Relaxed structures: GaAl3As4

In GaAl3As4, one Al atom in 12 (site 2 of 3) was replaced by Zn or Pb. All runs used one cell of 32 atoms, in which the atoms and the lattice relaxed.

GaAl3As4 (P3m1), relaxed in r2SCAN (VASP):
{"group": "P3m1", "cell": {"a": 4.004, "c": 13.168}, "sites": [["Al", "1b", "1/3", "2/3", 0.9997], ["Al", "1c", "2/3", "1/3", 0.2498], ["Al", "1c", "2/3", "1/3", 0.7499], ["As", "1b", "1/3", "2/3", 0.312], ["As", "1b", "1/3", "2/3", 0.8125], ["As", "1c", "2/3", "1/3", 0.0625], ["As", "1c", "2/3", "1/3", 0.5626], ["Ga", "1b", "1/3", "2/3", 0.4991]]}

GaAl3As4 (P3m1), relaxed in SG4 (VASP):
{"group": "P3m1", "cell": {"a": 3.997, "c": 13.126}, "sites": [["Al", "1b", "1/3", "2/3", 0.9997], ["Al", "1c", "2/3", "1/3", 0.2499], ["Al", "1c", "2/3", "1/3", 0.7498], ["As", "1b", "1/3", "2/3", 0.3122], ["As", "1b", "1/3", "2/3", 0.8124], ["As", "1c", "2/3", "1/3", 0.0625], ["As", "1c", "2/3", "1/3", 0.5623], ["Ga", "1b", "1/3", "2/3", 0.4992]]}

GaAl3As4 (P3m1), relaxed in HSE06 (VASP):
{"group": "P3m1", "cell": {"a": 4.005, "c": 13.168}, "sites": [["Al", "1b", "1/3", "2/3", 0.2497], ["Al", "1b", "1/3", "2/3", 0.75], ["Al", "1c", "2/3", "1/3", 0.9997], ["As", "1b", "1/3", "2/3", 0.0624], ["As", "1b", "1/3", "2/3", 0.5626], ["As", "1c", "2/3", "1/3", 0.3119], ["As", "1c", "2/3", "1/3", 0.8125], ["Ga", "1c", "2/3", "1/3", 0.4992]]}

Zn substituting for Al (site 2 of 3) in GaAl3As4 (P3m1), 1 in 12, relaxed in r2SCAN (VASP):
{"group": "P3m1", "cell": {"a": 7.99, "c": 13.202}, "sites": [["Al", "1a", 0, 0, 0.7513], ["Al", "1b", "1/3", "2/3", 0.0011], ["Al", "3d", 0.0007, 0.5004, 0.7506], ["Al", "3d", 0.3344, 0.1672, 0.0015], ["Al", "3d", 0.5015, 0.003, 0.2488], ["As", "1a", 0, 0, 0.4361], ["As", "1a", 0, 0, 0.9378], ["As", "1b", "1/3", "2/3", 0.1879], ["As", "1b", "1/3", "2/3", 0.6866], ["As", "3d", 0.0005, 0.5002, 0.937], ["As", "3d", 0.3316, 0.1658, 0.1867], ["As", "3d", 0.3337, 0.1669, 0.6884], ["As", "3d", 0.5006, 0.0011, 0.4365], ["Ga", "1b", "1/3", "2/3", 0.4998], ["Ga", "3d", 0.3309, 0.1655, 0.5022], ["Zn", "1a", 0, 0, 0.2522]]}

Zn substituting for Al (site 2 of 3) in GaAl3As4 (P3m1), 1 in 12, relaxed in PBEsol (VASP):
{"group": "P3m1", "cell": {"a": 7.991, "c": 13.192}, "sites": [["Al", "1a", 0, 0, 0.7513], ["Al", "1b", "1/3", "2/3", 0.0015], ["Al", "3d", 0.0008, 0.5004, 0.7505], ["Al", "3d", 0.3343, 0.1672, 0.0018], ["Al", "3d", 0.5019, 0.0037, 0.2487], ["As", "1a", 0, 0, 0.4354], ["As", "1a", 0, 0, 0.9379], ["As", "1b", "1/3", "2/3", 0.1885], ["As", "1b", "1/3", "2/3", 0.686], ["As", "3d", 0.0005, 0.5002, 0.9371], ["As", "3d", 0.3295, 0.1648, 0.1873], ["As", "3d", 0.3337, 0.1669, 0.6879], ["As", "3d", 0.5007, 0.0013, 0.4367], ["Ga", "1b", "1/3", "2/3", 0.4994], ["Ga", "3d", 0.3305, 0.1653, 0.5019], ["Zn", "1a", 0, 0, 0.2519]]}

Zn substituting for Al (site 2 of 3) in GaAl3As4 (P3m1), 1 in 12, relaxed in SG4 (VASP):
{"group": "P3m1", "cell": {"a": 7.972, "c": 13.158}, "sites": [["Al", "1a", 0, 0, 0.7513], ["Al", "1b", "1/3", "2/3", 0.0018], ["Al", "3d", 0.001, 0.5005, 0.7506], ["Al", "3d", 0.3345, 0.1672, 0.0017], ["Al", "3d", 0.502, 0.0041, 0.2486], ["As", "1a", 0, 0, 0.4357], ["As", "1a", 0, 0, 0.9379], ["As", "1b", "1/3", "2/3", 0.1887], ["As", "1b", "1/3", "2/3", 0.6858], ["As", "3d", 0.0007, 0.5003, 0.9371], ["As", "3d", 0.3294, 0.1647, 0.1872], ["As", "3d", 0.3338, 0.1669, 0.6881], ["As", "3d", 0.5008, 0.0015, 0.4366], ["Ga", "1b", "1/3", "2/3", 0.499], ["Ga", "3d", 0.3306, 0.1653, 0.5019], ["Zn", "1a", 0, 0, 0.2524]]}

Zn substituting for Al (site 2 of 3) in GaAl3As4 (P3m1), 1 in 12, relaxed in HSE06 (VASP):
{"group": "P3m1", "cell": {"a": 7.993, "c": 13.218}, "sites": [["Al", "1a", 0, 0, 0.7514], ["Al", "1b", "1/3", "2/3", 0.001], ["Al", "3d", 0.0007, 0.5004, 0.7507], ["Al", "3d", 0.3347, 0.1673, 0.001], ["Al", "3d", 0.5015, 0.003, 0.2492], ["As", "1a", 0, 0, 0.4365], ["As", "1a", 0, 0, 0.9379], ["As", "1b", "1/3", "2/3", 0.1878], ["As", "1b", "1/3", "2/3", 0.6867], ["As", "3d", 0.0007, 0.5003, 0.9369], ["As", "3d", 0.3328, 0.1664, 0.1861], ["As", "3d", 0.3338, 0.1669, 0.6886], ["As", "3d", 0.5006, 0.0012, 0.4365], ["Ga", "1b", "1/3", "2/3", 0.5], ["Ga", "3d", 0.3308, 0.1654, 0.5024], ["Zn", "1a", 0, 0, 0.2522]]}

Pb substituting for Al (site 2 of 3) in GaAl3As4 (P3m1), 1 in 12, relaxed in r2SCAN (VASP):
{"group": "P3m1", "cell": {"a": 8.077, "c": 13.283}, "sites": [["Al", "1a", 0, 0, 0.7511], ["Al", "1b", "1/3", "2/3", 0.0006], ["Al", "3d", 0.001, 0.5005, 0.2513], ["Al", "3d", 0.002, 0.501, 0.7502], ["Al", "3d", 0.3378, 0.1689, 0.9956], ["As", "1a", 0, 0, 0.4554], ["As", "1a", 0, 0, 0.9391], ["As", "1b", "1/3", "2/3", 0.1881], ["As", "1b", "1/3", "2/3", 0.6864], ["As", "3d", 0.0034, 0.5017, 0.9355], ["As", "3d", 0.3349, 0.1675, 0.6911], ["As", "3d", 0.3658, 0.1829, 0.1794], ["As", "3d", 0.5003, 0.0005, 0.4381], ["Ga", "1b", "1/3", "2/3", 0.5004], ["Ga", "3d", 0.3371, 0.1685, 0.505], ["Pb", "1a", 0, 0, 0.2483]]}

Pb substituting for Al (site 2 of 3) in GaAl3As4 (P3m1), 1 in 12, relaxed in PBEsol (VASP):
{"group": "P3m1", "cell": {"a": 8.082, "c": 13.261}, "sites": [["Al", "1a", 0, 0, 0.7508], ["Al", "1b", "1/3", "2/3", 0.0005], ["Al", "3d", 0.002, 0.501, 0.7497], ["Al", "3d", 0.0021, 0.5011, 0.2524], ["Al", "3d", 0.3377, 0.1689, 0.9953], ["As", "1a", 0, 0, 0.4541], ["As", "1a", 0, 0, 0.9392], ["As", "1b", "1/3", "2/3", 0.1881], ["As", "1b", "1/3", "2/3", 0.6863], ["As", "3d", 0.0035, 0.5018, 0.9355], ["As", "3d", 0.3345, 0.1673, 0.6906], ["As", "3d", 0.3661, 0.1831, 0.1799], ["As", "3d", 0.5001, 0.0002, 0.4392], ["Ga", "1b", "1/3", "2/3", 0.5005], ["Ga", "3d", 0.3368, 0.1684, 0.5044], ["Pb", "1a", 0, 0, 0.2473]]}

Pb substituting for Al (site 2 of 3) in GaAl3As4 (P3m1), 1 in 12, relaxed in SG4 (VASP):
{"group": "P3m1", "cell": {"a": 8.062, "c": 13.22}, "sites": [["Al", "1a", 0, 0, 0.7512], ["Al", "1b", "1/3", "2/3", 0.0007], ["Al", "3d", 0.0022, 0.5011, 0.7498], ["Al", "3d", 0.0023, 0.5011, 0.2525], ["Al", "3d", 0.338, 0.169, 0.9951], ["As", "1a", 0, 0, 0.4538], ["As", "1a", 0, 0, 0.9395], ["As", "1b", "1/3", "2/3", 0.1882], ["As", "1b", "1/3", "2/3", 0.6862], ["As", "3d", 0.0038, 0.5019, 0.9355], ["As", "3d", 0.3344, 0.1672, 0.6909], ["As", "3d", 0.367, 0.1835, 0.1797], ["As", "3d", 0.5002, 0.0004, 0.4392], ["Ga", "1b", "1/3", "2/3", 0.5002], ["Ga", "3d", 0.3367, 0.1683, 0.5045], ["Pb", "1a", 0, 0, 0.2466]]}

Pb substituting for Al (site 2 of 3) in GaAl3As4 (P3m1), 1 in 12, relaxed in HSE06 (VASP):
{"group": "P3m1", "cell": {"a": 8.084, "c": 13.248}, "sites": [["Al", "1a", 0, 0, 0.7513], ["Al", "1b", "1/3", "2/3", 0.0005], ["Al", "3d", 0.0016, 0.5008, 0.2522], ["Al", "3d", 0.0017, 0.5009, 0.7498], ["Al", "3d", 0.3385, 0.1693, 0.9955], ["As", "1a", 0, 0, 0.4526], ["As", "1a", 0, 0, 0.9398], ["As", "1b", "1/3", "2/3", 0.1884], ["As", "1b", "1/3", "2/3", 0.6868], ["As", "3d", 0.0034, 0.5017, 0.9356], ["As", "3d", 0.3345, 0.1673, 0.691], ["As", "3d", 0.3663, 0.1832, 0.1803], ["As", "3d", 0.5003, 0.0006, 0.4389], ["Ga", "1b", "1/3", "2/3", 0.5003], ["Ga", "3d", 0.3364, 0.1682, 0.5043], ["Pb", "1a", 0, 0, 0.2458]]}
